Relaxed structures: GaBP2

One point defect at a time was put into GaBP2: B vacancy; B-on-Ga antisite; Ga interstitial. The perfect cell has 32 atoms. Its lattice was held, and the atoms relaxed.

GaBP2 (Pmc21), relaxed in r2SCAN+D3(BJ)-ATM:
{"group": "Pmc2_1", "cell": {"a": 3.461, "b": 6.154, "c": 5.804}, "sites": [["B", "2a", 0, 0.3499, 0.9997], ["Ga", "2b", 0.5, 0.1686, 0.4981], ["P", "2a", 0, 0.3634, 0.6534], ["P", "2b", 0.5, 0.1986, 0.0989]]}

A neutral B vacancy in GaBP2 (Pmc21), 32-atom cell, relaxed in r2SCAN:
31
Lattice="0 6.1755 -5.822 0 -6.1755 -5.822 -6.9478 0 -5.822" pbc="T T T"
Ga -5.17 1.025 -14.573
P -5.231 -1.25 -13.982
Ga -1.737 -0.937 -11.674
Ga -5.29 -1.127 -11.647
B -3.534 2.175 -11.644
P -5.252 1.207 -11.081
P -5.113 -4.839 -11.032
P -1.835 1.337 -11.032
P -3.448 -2.226 -10.744
P -3.5 3.949 -10.744
B 0 -2.2 -8.813
Ga -1.778 1.025 -8.751
Ga -5.275 1.066 -8.761
B -3.465 -2.166 -8.733
B -3.483 4.009 -8.733
P -5.207 -1.215 -8.169
P -1.717 -1.25 -8.16
P -1.741 4.96 -8.169
P -3.458 -3.927 -7.827
P 0 -3.888 -7.789
P -3.489 2.249 -7.827
P 0 2.224 -7.827
Ga -5.211 -0.937 -5.852
Ga -1.658 -1.127 -5.825
B -3.414 2.175 -5.822
B 0 2.171 -5.845
P -1.696 1.207 -5.259
P 0 3.968 -4.98
P 0 -2.52 -4.856
B 0 -2.188 -2.898
Ga -1.673 1.066 -2.939

A neutral B vacancy in GaBP2 (Pmc21), 32-atom cell, relaxed in PBEsol:
31
Lattice="0 6.1543 -5.7981 0 -6.1543 -5.7981 -6.9066 0 -5.7981" pbc="T T T"
Ga -5.139 1.012 -14.519
P -5.201 -1.258 -13.93
Ga -5.28 -1.119 -11.596
Ga -1.722 -0.914 -11.63
B -3.507 2.177 -11.596
P -5.127 -4.777 -11.002
P -5.218 1.214 -11.037
P -1.78 1.378 -11.002
P -3.429 -2.214 -10.696
P -3.477 3.94 -10.696
B 0 -2.197 -8.772
B -3.445 -2.163 -8.697
Ga -1.768 1.012 -8.721
Ga -5.255 1.058 -8.719
B -3.462 3.992 -8.697
P -1.706 -1.258 -8.132
P -5.183 -1.228 -8.15
P -1.723 4.926 -8.15
P -3.436 -3.912 -7.789
P -3.471 2.243 -7.789
P 0 2.211 -7.785
P 0 -3.859 -7.703
Ga -1.627 -1.119 -5.798
Ga -5.184 -0.914 -5.832
B -3.4 2.177 -5.798
B 0 2.167 -5.817
P -1.689 1.214 -5.239
P 0 3.949 -4.95
P 0 -2.593 -4.854
B 0 -2.204 -2.896
Ga -1.652 1.058 -2.921

A neutral B vacancy in GaBP2 (Pmc21), 32-atom cell, relaxed in r2SCAN+D3(BJ)-ATM:
31
Lattice="0 6.154 -5.8039 0 -6.154 -5.8039 -6.9229 0 -5.8039" pbc="T T T"
Ga -5.152 1.019 -14.527
P -5.213 -1.247 -13.939
Ga -5.275 -1.124 -11.611
Ga -1.727 -0.926 -11.64
B -3.52 2.17 -11.609
P -5.107 -4.809 -10.998
P -5.232 1.202 -11.045
P -1.816 1.345 -10.998
P -3.434 -2.213 -10.712
P -3.489 3.941 -10.712
B 0 -2.193 -8.785
B -3.452 -2.158 -8.706
Ga -1.771 1.019 -8.723
Ga -5.257 1.06 -8.733
B -3.471 3.996 -8.706
P -5.19 -1.214 -8.146
P -1.71 -1.247 -8.135
P -1.733 4.94 -8.146
P -3.445 -3.914 -7.803
P 0 -3.875 -7.756
P -3.477 2.24 -7.803
P 0 2.213 -7.8
Ga -1.648 -1.124 -5.807
Ga -5.196 -0.926 -5.836
B -3.403 2.17 -5.805
B 0 2.163 -5.825
P -1.691 1.202 -5.241
P 0 3.954 -4.963
P 0 -2.535 -4.846
B 0 -2.187 -2.892
Ga -1.666 1.06 -2.929

A neutral B-on-Ga antisite in GaBP2 (Pmc21), 32-atom cell, relaxed in r2SCAN:
32
Lattice="0 6.1755 -5.822 0 -6.1755 -5.822 -6.9478 0 -5.822" pbc="T T T"
Ga -5.229 1.043 -14.568
P -5.252 -1.256 -13.986
Ga -5.223 -1.055 -11.659
Ga -1.737 -1.029 -11.695
B -3.43 2.122 -11.7
P -5.235 -4.955 -11.086
P -5.186 1.221 -11.086
P -1.737 1.209 -11.049
P -3.464 -2.232 -10.756
P -3.463 3.908 -10.776
B -3.428 -2.212 -8.743
B -0.045 -2.212 -8.743
Ga -5.192 1.043 -8.746
Ga -1.737 1.052 -8.719
B -3.463 4.082 -8.742
P -5.17 -1.256 -8.164
P -1.737 -1.229 -8.131
P -3.32 -4.069 -7.95
P -3.46 2.291 -7.799
P -0.014 2.291 -7.799
B -0.044 -4.054 -5.878
Ga -5.199 -1.055 -5.837
Ga -1.737 -1.014 -5.789
B -3.468 2.159 -5.761
B -0.006 2.159 -5.761
P -0.011 -2.267 -4.954
P -1.737 1.224 -5.01
P -0.009 3.943 -4.934
B -0.011 -2.094 -2.92
B -1.737 1.107 -2.903
P -1.737 -0.971 -2.395
P -0.154 2.106 -2.128

A neutral B-on-Ga antisite in GaBP2 (Pmc21), 32-atom cell, relaxed in PBEsol:
32
Lattice="0 6.1543 -5.7981 0 -6.1543 -5.7981 -6.9066 0 -5.7981" pbc="T T T"
Ga -5.206 1.037 -14.508
P -5.222 -1.262 -13.935
Ga -1.727 -1.022 -11.652
B -3.411 2.116 -11.659
Ga -5.194 -1.046 -11.611
P -5.205 -4.927 -11.049
P -5.155 1.227 -11.049
P -1.727 1.212 -11.011
P -3.444 -2.228 -10.704
P -3.441 3.886 -10.725
B -3.409 -2.211 -8.704
B -0.045 -2.211 -8.704
Ga -5.154 1.037 -8.71
Ga -1.727 1.043 -8.684
B -3.436 4.071 -8.704
P -5.138 -1.262 -8.137
P -1.727 -1.237 -8.102
P -3.296 -4.059 -7.915
P -3.436 2.295 -7.756
P -0.017 2.295 -7.756
B -0.043 -4.039 -5.861
Ga -5.166 -1.046 -5.813
Ga -1.727 -1.002 -5.766
B -3.444 2.151 -5.733
B -0.009 2.151 -5.733
P -1.727 1.23 -4.984
P -0.012 -2.268 -4.927
P -0.009 3.926 -4.906
B -0.017 -2.083 -2.906
B -1.727 1.097 -2.893
P -1.727 -0.964 -2.399
P -0.157 2.096 -2.117

A neutral B-on-Ga antisite in GaBP2 (Pmc21), 32-atom cell, relaxed in r2SCAN+D3(BJ)-ATM:
32
Lattice="0 6.154 -5.8039 0 -6.154 -5.8039 -6.9229 0 -5.8039" pbc="T T T"
Ga -5.212 1.038 -14.523
P -5.233 -1.252 -13.942
Ga -1.731 -1.024 -11.66
B -3.418 2.114 -11.665
Ga -5.204 -1.049 -11.623
P -5.217 -4.937 -11.052
P -5.168 1.217 -11.052
P -1.731 1.205 -11.015
P -3.452 -2.224 -10.722
P -3.45 3.895 -10.742
B -3.417 -2.205 -8.715
B -0.045 -2.205 -8.715
Ga -5.172 1.038 -8.719
Ga -1.731 1.047 -8.693
B -3.449 4.069 -8.714
P -5.151 -1.252 -8.139
P -1.731 -1.226 -8.105
P -3.308 -4.057 -7.925
P -3.447 2.284 -7.774
P -0.015 2.284 -7.774
B -0.043 -4.04 -5.861
Ga -5.18 -1.049 -5.819
Ga -1.731 -1.008 -5.773
B -3.455 2.15 -5.743
B -0.007 2.15 -5.743
P -1.731 1.221 -4.994
P -0.011 -2.259 -4.938
P -0.009 3.93 -4.918
B -0.013 -2.085 -2.91
B -1.731 1.101 -2.894
P -1.731 -0.967 -2.389
P -0.153 2.097 -2.121

A neutral Ga interstitial in GaBP2 (Pmc21), 32-atom cell, spin-polarized, relaxed in r2SCAN:
33
Lattice="0 6.1755 -5.822 0 -6.1755 -5.822 -6.9478 0 -5.822" pbc="T T T"
B -6.751 -2.162 -14.57
Ga -5.15 1.058 -14.574
P -5.116 -1.252 -13.98
P -6.928 2.201 -13.683
B -6.91 -4.036 -11.67
Ga -1.678 -1.09 -11.74
B -6.91 2.107 -11.676
B -3.415 2.113 -11.691
Ga -5.149 -1.129 -11.614
P -5.169 -4.934 -11.063
P -5.163 1.168 -11.133
P -1.684 1.174 -11.115
P -6.943 -2.282 -10.763
P -3.364 -2.319 -10.788
P -3.454 3.876 -10.804
P -6.923 3.858 -10.736
B -2.954 -2.364 -8.882
Ga -1.667 0.957 -8.792
Ga -5.278 1.144 -8.831
B -3.531 3.929 -8.784
P -1.439 -1.314 -8.239
P -1.896 4.812 -8.233
P -3.374 -3.982 -7.875
P -0.001 -3.881 -7.858
Ga -4.013 -0.962 -7.923
P -6.26 -0.827 -7.878
P -3.439 2.147 -7.889
Ga -1.705 -1.086 -5.912
B -3.415 2.099 -5.872
Ga -5.247 -1.02 -5.714
P -1.691 1.161 -5.28
B -0.234 -2.267 -2.969
Ga -1.684 0.939 -2.945

A neutral Ga interstitial in GaBP2 (Pmc21), 32-atom cell, spin-polarized, relaxed in PBEsol (doubtful):
33
Lattice="0 6.1543 -5.7981 0 -6.1543 -5.7981 -6.9066 0 -5.7981" pbc="T T T"
B -6.694 -2.163 -14.522
Ga -5.11 1.044 -14.512
P -5.071 -1.26 -13.929
P -6.883 2.197 -13.622
Ga -1.668 -1.079 -11.697
B -6.868 -4.017 -11.623
Ga -5.123 -1.12 -11.571
B -6.87 2.1 -11.632
B -3.395 2.11 -11.646
P -5.131 1.175 -11.113
P -1.673 1.181 -11.083
P -5.141 -4.907 -11.019
P -3.349 -2.315 -10.736
P -6.888 3.834 -10.689
P -3.438 3.847 -10.743
B -2.939 -2.346 -8.842
Ga -1.646 0.942 -8.766
Ga -5.255 1.133 -8.822
B -3.514 3.873 -8.752
P -1.415 -1.318 -8.215
P -1.892 4.765 -8.203
P -3.355 -3.947 -7.835
P -0.002 -3.859 -7.818
Ga -3.962 -0.897 -7.846
P -6.276 -0.787 -7.838
P -3.415 2.109 -7.841
Ga -1.716 -1.068 -5.897
B -3.396 2.085 -5.841
Ga -5.213 -1.013 -5.684
P -1.678 1.167 -5.256
P -0.004 -2.275 -4.918
B -0.216 -2.265 -2.961
Ga -1.668 0.92 -2.926

A neutral Ga interstitial in GaBP2 (Pmc21), 32-atom cell, spin-polarized, relaxed in r2SCAN+D3(BJ)-ATM:
33
Lattice="0 6.154 -5.8039 0 -6.154 -5.8039 -6.9229 0 -5.8039" pbc="T T T"
B -6.725 -2.155 -14.526
Ga -5.13 1.051 -14.529
P -5.096 -1.249 -13.936
P -6.901 2.193 -13.639
Ga -1.673 -1.084 -11.705
B -3.403 2.105 -11.655
B -6.885 -4.023 -11.634
Ga -5.131 -1.123 -11.579
B -6.885 2.098 -11.64
P -5.145 1.164 -11.101
P -1.677 1.171 -11.081
P -5.15 -4.916 -11.028
P -3.355 -2.309 -10.755
P -3.442 3.862 -10.769
P -6.918 -2.274 -10.73
P -6.9 3.844 -10.701
B -2.946 -2.354 -8.854
Ga -1.659 0.952 -8.766
Ga -5.26 1.137 -8.807
B -3.519 3.912 -8.758
P -1.433 -1.31 -8.214
P -1.89 4.793 -8.208
Ga -3.993 -0.949 -7.891
P -6.241 -0.821 -7.85
P -3.427 2.136 -7.864
P -3.364 -3.966 -7.85
P -0.001 -3.868 -7.833
Ga -1.7 -1.08 -5.895
B -3.403 2.092 -5.853
Ga -5.228 -1.016 -5.695
P -1.685 1.158 -5.263
B -0.23 -2.26 -2.961
Ga -1.679 0.933 -2.936
